Magnetic moments of NaScMn2O4 (P4/nmm)

The starting structure is that of LiCu2BiO4 (P4/nmm), with Cu replaced by Mn, Li replaced by Na, and Bi replaced by Sc.

Method
VASP relaxed the atoms and the lattice in PBE+U, with PBE PAW potentials (O, Na_pv, Sc_sv, Mn_pv), a 520 eV cutoff, Gaussian smearing of 0.05 eV, U = 3.9 eV on Mn d and 3×3×7 k-points along the computed cell's own vectors. r2SCAN was run once at that geometry, with no U, from the same starting spins. The spins are collinear and spin–orbit coupling is left out, so no moment has an orbital part. An atom's moment is the part within a sphere round it, so the atoms' moments needn't add up to the cell's. In a test, such moments on V to Ni lay typically 0.2 to 0.4 μB from measured ordered moments. In a test, a search of spin orders like the one below ended with antiparallel spins for three in four known antiferromagnets, and with parallel ones for seven in eight ferromagnets.

Computing times, on virtual CPUs of a shared Intel Xeon server
Method | k-points | Work | Runs | Total CPU time
PBE+U (VASP) | 3×3×7 | 1 cell of 16 atoms, relaxed | 9 | 48 min
r2SCAN (VASP) | 3×3×7 | 1 cell of 16 atoms, fixed geometry | 1 | 10 min
A total includes any relaxation, mostly from another method's geometry, and further runs for band edges, spin states, other properties or references, whose cells and meshes can differ.

A machine-learned potential finds that the relaxed structure, once disturbed, distorts and gains about 304 meV per atom or more. The atoms moved far, or the cell changed much in shape, as it relaxed. So its bonds may not be those of the starting structure. The PBE+U formation energy is against the pure elements, each relaxed by the same method but with no U on Mn. It includes the fitted corrections of Wang et al. (2021) that the Materials Project uses: −0.687 eV for each O and −1.668 eV for each Mn. In a test on known compounds, such values lay typically 0.05 eV per atom from measured enthalpies, and over 0.18 in one case of ten. It doesn't show whether the crystal is stable against other compounds.

Structure
The crystal is tetragonal (P4/nmm). Its 16-atom cell in POSCAR format:
NaScMn2O4
1.0
7.9983 0 0
0 7.9983 0
0 0 3.3299
O Na Sc Mn
8 2 2 4
Direct
0.2632 0 0.818
0 0.7368 0.182
0.7368 0 0.818
0.2368 0.5 0.182
0 0.2632 0.182
0.5 0.2368 0.818
0.7632 0.5 0.182
0.5 0.7632 0.818
0 0 0.5
0.5 0.5 0.5
0 0.5 0.4251
0.5 0 0.5749
0.25 0.25 0
0.25 0.75 0
0.75 0.75 0
0.75 0.25 0

Spin moments in μB, in the same order of atoms:
PBE+U: 0.00 0.00 0.00 0.00 0.00 0.00 0.00 0.00 0.00 0.00 0.00 0.00 4.50 −4.50 4.50 −4.50
r2SCAN: 0.00 0.00 0.00 0.00 0.00 0.00 0.00 0.00 0.00 0.00 0.00 0.00 4.35 −4.35 4.35 −4.35

Results
Net spin moment of the 16-atom cell: PBE+U gives 0.00 μB, r2SCAN gives 0.00 μB
Formation energy: PBE+U gives −2.256 eV/atom
Volume: PBE+U gives 13.31 Å³ per atom

In PBE+U the state given has antiparallel spins that cancel, and a gap at the computed k-points. Its spins started with sizes of 5 μB on Mn. The crystal was first relaxed from a start with parallel spins, and two other patterns of signs were then tried at that geometry. The lower lay 26 meV per atom of Mn below the first state, so it was relaxed in its turn and is the one given. The first had parallel spins, with a net moment of 19.65 μB for this cell. An order that wasn't tried may lie lower. The relaxation kept the symmetry of the atoms and their starting spins. Any distortions of under 0.02 Å were then averaged out.